Relaxed structures: ZrMnRh2

One point defect at a time was put into ZrMnRh2: Zr vacancy; B interstitial. The perfect cell has 32 atoms. Its lattice was held, and the atoms relaxed.

ZrMnRh2 (P4/mmm), spin-polarized, not the ground state, relaxed in r2SCAN:
{"group": "P4/mmm", "cell": {"a": 4.313, "c": 3.395}, "sites": [["Mn", "1c", 0.5, 0.5, 0], ["Rh", "2e", 0, 0.5, 0.5], ["Zr", "1a", 0, 0, 0]]}

A neutral Zr vacancy in ZrMnRh2 (P4/mmm), 32-atom cell, spin-polarized, not the ground state, relaxed in r2SCAN:
{"group": "I4/mmm", "cell": {"a": 8.627, "c": 13.581}, "sites": [["Mn", "8f", 0.25, 0.25, 0.25], ["Mn", "8h", 0.2422, 0.2422, 0], ["Rh", "16n", 0, 0.2471, 0.3757], ["Rh", "16n", 0, 0.2519, 0.1253], ["Zr", "2b", 0, 0, 0.5], ["Zr", "4c", 0, 0.5, 0], ["Zr", "4d", 0, 0.5, 0.25], ["Zr", "4e", 0, 0, 0.2443]]}

A neutral Zr vacancy in ZrMnRh2 (P4/mmm), 32-atom cell, spin-polarized, not the ground state, relaxed in PBEsol:
{"group": "I4/mmm", "cell": {"a": 8.432, "c": 13.744}, "sites": [["Mn", "8f", 0.25, 0.25, 0.25], ["Mn", "8h", 0.2418, 0.2418, 0], ["Rh", "16n", 0, 0.2479, 0.3756], ["Rh", "16n", 0, 0.2489, 0.1232], ["Zr", "2b", 0, 0, 0.5], ["Zr", "4c", 0, 0.5, 0], ["Zr", "4d", 0, 0.5, 0.25], ["Zr", "4e", 0, 0, 0.2461]]}

A neutral B interstitial in ZrMnRh2 (P4/mmm), 32-atom cell, spin-polarized, not the ground state, relaxed in r2SCAN:
{"group": "I4/mmm", "cell": {"a": 8.627, "c": 13.581}, "sites": [["B", "2b", 0, 0, 0.5], ["Mn", "4e", 0, 0, 0.123], ["Mn", "4e", 0, 0, 0.3496], ["Mn", "8g", 0, 0.5, 0.1238], ["Rh", "8i", 0, 0.2522, 0], ["Rh", "8j", 0, 0.2459, 0.5], ["Rh", "16n", 0, 0.254, 0.2469], ["Zr", "16m", 0.2498, 0.2498, 0.3742]]}

A neutral B interstitial in ZrMnRh2 (P4/mmm), 32-atom cell, spin-polarized, not the ground state, relaxed in PBEsol:
{"group": "I4/mmm", "cell": {"a": 8.432, "c": 13.744}, "sites": [["B", "2a", 0, 0, 0], ["Mn", "4e", 0, 0, 0.1475], ["Mn", "4e", 0, 0, 0.3758], ["Mn", "8g", 0, 0.5, 0.1243], ["Rh", "8i", 0, 0.2497, 0], ["Rh", "8j", 0, 0.2512, 0.5], ["Rh", "16n", 0, 0.2536, 0.2524], ["Zr", "16m", 0.2499, 0.2499, 0.1258]]}
